Relaxed structures: MnPd4Zn

Films of MnPd4Zn with (010) faces were cut to different thicknesses. Each has the bulk's composition, and bare surfaces. Indices refer to the conventional cell of the ordered crystal (P21/m). The in-plane lattice was held at the bulk's, and all atoms relaxed.

The (010) surface of MnPd4Zn (P21/m), 4.1 Å film, spin-polarized, not the ground state, relaxed in PBE:
12
Lattice="7.9718 0 0 -0.225 5.4286 0 0 0 15.0749" pbc="T T F"
Pd 7.266 1.396 6.315
Zn 4.537 1.626 6.378
Mn 7.205 4.097 6.526
Pd 4.328 4.383 6.514
Pd 1.603 5.387 6.62
Pd 1.93 2.681 6.726
Pd 5.817 2.748 8.349
Pd 6.143 0.042 8.454
Mn 0.541 1.332 8.549
Pd 3.418 1.046 8.561
Zn 3.21 3.802 8.697
Pd 0.481 4.033 8.76

The (010) surface of MnPd4Zn (P21/m), 6.2 Å film, spin-polarized, not the ground state, relaxed in PBE:
18
Lattice="7.9718 0 0 -0.225 5.4286 0 0 0 17.1498" pbc="T T F"
Zn 4.695 1.746 6.47
Pd 7.355 1.744 6.534
Pd 2.144 2.495 6.543
Mn 6.985 4.422 6.528
Pd 4.323 4.493 6.548
Pd 1.533 5.205 6.503
Pd 6.119 0.27 8.575
Pd 3.408 0.935 8.575
Mn 0.789 0.973 8.575
Pd 5.693 2.976 8.575
Pd 0.435 3.627 8.575
Zn 3.025 3.725 8.575
Pd 7.355 1.744 10.616
Pd 2.144 2.495 10.607
Mn 6.985 4.422 10.622
Pd 4.323 4.493 10.602
Pd 1.533 5.205 10.647
Zn 4.695 1.746 10.68

The (010) surface of MnPd4Zn (P21/m), 8.3 Å film, spin-polarized, not the ground state, relaxed in PBE:
24
Lattice="7.9718 0 0 -0.225 5.4286 0 0 0 19.2247" pbc="T T F"
Zn 4.704 1.726 6.475
Pd 7.386 1.757 6.53
Mn 6.973 4.427 6.516
Pd 4.286 4.481 6.543
Pd 1.51 5.194 6.524
Pd 2.15 2.486 6.575
Pd 6.107 0.296 8.531
Pd 5.692 3.008 8.521
Mn 0.755 0.944 8.614
Pd 3.376 0.896 8.563
Pd 0.451 3.606 8.578
Zn 3.058 3.67 8.635
Zn 4.689 1.758 10.59
Pd 7.296 1.823 10.647
Mn 6.992 4.485 10.61
Pd 2.055 2.42 10.704
Pd 4.371 4.533 10.662
Pd 1.64 5.133 10.694
Pd 5.597 2.943 12.65
Pd 6.237 0.235 12.701
Pd 3.461 0.948 12.681
Mn 0.774 1.002 12.709
Pd 0.361 3.672 12.695
Zn 3.043 3.703 12.749
